Relaxed structures: GeSi2

In GeSi2, every Ge atom was replaced by C or Sn. Each began in the structure of GeSi2, and the atoms and the lattice relaxed within its symmetry.

GeSi2 (I-4m2), relaxed in PBEsol (GPAW):
{"group": "I-4m2", "cell": {"a": 3.902, "c": 16.545}, "sites": [["Ge", "4f", 0, 0.5, 0.0843], ["Si", "2a", 0, 0, 0], ["Si", "2d", 0, 0.5, 0.75], ["Si", "4e", 0, 0, 0.3309]]}

CSi2 (I-4m2), relaxed in PBEsol (GPAW):
{"group": "I-4m2", "cell": {"a": 3.239, "c": 14.757}, "sites": [["C", "4f", 0, 0.5, 0.5708], ["Si", "2b", 0, 0, 0.5], ["Si", "2c", 0, 0.5, 0.25], ["Si", "4e", 0, 0, 0.1409]]}

SnSi2 (I-4m2), relaxed in PBEsol (GPAW):
{"group": "I-4m2", "cell": {"a": 4.096, "c": 17.473}, "sites": [["Si", "2b", 0, 0, 0.5], ["Si", "2c", 0, 0.5, 0.25], ["Si", "4e", 0, 0, 0.1771], ["Sn", "4f", 0, 0.5, 0.5881]]}

SnSi2 (I-4m2), held on the lattice of GeSi2, relaxed in PBEsol (GPAW):
{"group": "I-4m2", "cell": {"a": 3.906, "c": 16.51}, "sites": [["Si", "2b", 0, 0, 0.5], ["Si", "2c", 0, 0.5, 0.25], ["Si", "4e", 0, 0, 0.1783], ["Sn", "4f", 0, 0.5, 0.5886]]}
